Relaxed structures: NaKNiF4

Biaxial strain was applied to NaKNiF4 in the (001) plane. Positive strain is tensile. The atoms and the rest of the lattice relaxed, so that the only stress is the imposed one.

NaKNiF4 (I4mm), -2.4% biaxial strain in the (001) plane, spin-polarized, relaxed in PBEsol (VASP):
{"group": "I4mm", "cell": {"a": 3.861, "c": 12.556}, "sites": [["F", "2a", 0, 0, 0.1566], ["F", "2a", 0, 0, 0.8358], ["F", "4b", 0, 0.5, 0.008], ["K", "2a", 0, 0, 0.3522], ["Na", "2a", 0, 0, 0.6417], ["Ni", "2a", 0, 0, 0.9979]]}

NaKNiF4 (I4mm), -1.2% biaxial strain in the (001) plane, spin-polarized, relaxed in PBEsol (VASP):
{"group": "I4mm", "cell": {"a": 3.909, "c": 12.459}, "sites": [["F", "2a", 0, 0, 0.1567], ["F", "2a", 0, 0, 0.8356], ["F", "4b", 0, 0.5, 0.0075], ["K", "2a", 0, 0, 0.3532], ["Na", "2a", 0, 0, 0.6414], ["Ni", "2a", 0, 0, 0.9982]]}

NaKNiF4 (I4mm), +1.2% biaxial strain in the (001) plane, spin-polarized, relaxed in PBEsol (VASP):
{"group": "I4mm", "cell": {"a": 4.004, "c": 12.278}, "sites": [["F", "2a", 0, 0, 0.1569], ["F", "2a", 0, 0, 0.8351], ["F", "4b", 0, 0.5, 0.0069], ["K", "2a", 0, 0, 0.3553], ["Na", "2a", 0, 0, 0.6407], ["Ni", "2a", 0, 0, 0.9983]]}

NaKNiF4 (I4mm), +2.4% biaxial strain in the (001) plane, spin-polarized, relaxed in PBEsol (VASP):
{"group": "I4mm", "cell": {"a": 4.051, "c": 12.192}, "sites": [["F", "2a", 0, 0, 0.157], ["F", "2a", 0, 0, 0.8349], ["F", "4b", 0, 0.5, 0.0067], ["K", "2a", 0, 0, 0.3563], ["Na", "2a", 0, 0, 0.6403], ["Ni", "2a", 0, 0, 0.9982]]}

NaKNiF4 (I4mm), +2.4% biaxial strain in the (001) plane, other dimensions held, spin-polarized, relaxed in PBEsol (VASP):
{"group": "I4mm", "cell": {"a": 4.051, "c": 12.368}, "sites": [["F", "2a", 0, 0, 0.1562], ["F", "2a", 0, 0, 0.837], ["F", "4b", 0, 0.5, 0.0066], ["K", "2a", 0, 0, 0.3554], ["Na", "2a", 0, 0, 0.6395], ["Ni", "2a", 0, 0, 0.9987]]}
